Relaxed structures: SrPdCuZn

In SrPdCuZn, every Pd atom was replaced by Co, Ru or Pt. Each began in the structure of SrPdCuZn, and the atoms and the lattice relaxed within its symmetry.

SrPdCuZn (R3m), relaxed in vdW-DF3-opt1 (Quantum ESPRESSO):
{"group": "R3m", "cell": {"a": 4.304, "c": 15.437}, "sites": [["Cu", "3a", 0, 0, 0.806], ["Pd", "3a", 0, 0, 0.1972], ["Sr", "3a", 0, 0, 0.9998], ["Zn", "3a", 0, 0, 0.4995]]}

SrRuCuZn (R3m), relaxed in PBEsol (our DFT code):
{"group": "R3m", "cell": {"a": 4.282, "c": 15.61}, "sites": [["Cu", "3a", 0, 0, 0.1855], ["Ru", "3a", 0, 0, 0.814], ["Sr", "3a", 0, 0, 0.0002], ["Zn", "3a", 0, 0, 0.4977]]}

SrRuCuZn (R3m), relaxed in HSE06 (our DFT code):
{"group": "R3m", "cell": {"a": 4.34, "c": 15.703}, "sites": [["Cu", "3a", 0, 0, 0.8131], ["Ru", "3a", 0, 0, 0.1854], ["Sr", "3a", 0, 0, 0.9996], ["Zn", "3a", 0, 0, 0.5045]]}

SrPtCuZn (R3m), relaxed in PBEsol (our DFT code):
{"group": "R3m", "cell": {"a": 4.314, "c": 15.584}, "sites": [["Cu", "3a", 0, 0, 0.809], ["Pt", "3a", 0, 0, 0.1926], ["Sr", "3a", 0, 0, 0.9973], ["Zn", "3a", 0, 0, 0.5037]]}

SrPtCuZn (R3m), relaxed in vdW-DF3-opt1 (Quantum ESPRESSO):
{"group": "R3m", "cell": {"a": 4.313, "c": 15.453}, "sites": [["Cu", "3a", 0, 0, 0.1935], ["Pt", "3a", 0, 0, 0.8048], ["Sr", "3a", 0, 0, 0.0022], ["Zn", "3a", 0, 0, 0.4969]]}

SrPtCuZn (R3m), relaxed in HSE06 (our DFT code):
{"group": "R3m", "cell": {"a": 4.396, "c": 15.711}, "sites": [["Cu", "3a", 0, 0, 0.1911], ["Pt", "3a", 0, 0, 0.809], ["Sr", "3a", 0, 0, 0.0036], ["Zn", "3a", 0, 0, 0.4936]]}

SrCoCuZn (R3m), held on the lattice of SrPdCuZn, spin-polarized, relaxed in r2SCAN (our DFT code):
{"group": "R3m", "cell": {"a": 4.329, "c": 15.847}, "sites": [["Co", "3a", 0, 0, 0.8115], ["Cu", "3a", 0, 0, 0.1852], ["Sr", "3a", 0, 0, 0.9994], ["Zn", "3a", 0, 0, 0.5013]]}

SrCoCuZn (R3m), held on the lattice of SrPdCuZn, spin-polarized, relaxed in PBEsol (our DFT code):
{"group": "R3m", "cell": {"a": 4.304, "c": 15.592}, "sites": [["Co", "3a", 0, 0, 0.8174], ["Cu", "3a", 0, 0, 0.1843], ["Sr", "3a", 0, 0, 0.999], ["Zn", "3a", 0, 0, 0.4967]]}

SrCoCuZn (R3m), held on the lattice of SrPdCuZn, spin-polarized, relaxed in HSE06 (our DFT code):
{"group": "R3m", "cell": {"a": 4.404, "c": 15.731}, "sites": [["Co", "3a", 0, 0, 0.8083], ["Cu", "3a", 0, 0, 0.1873], ["Sr", "3a", 0, 0, 0.9995], ["Zn", "3a", 0, 0, 0.5023]]}
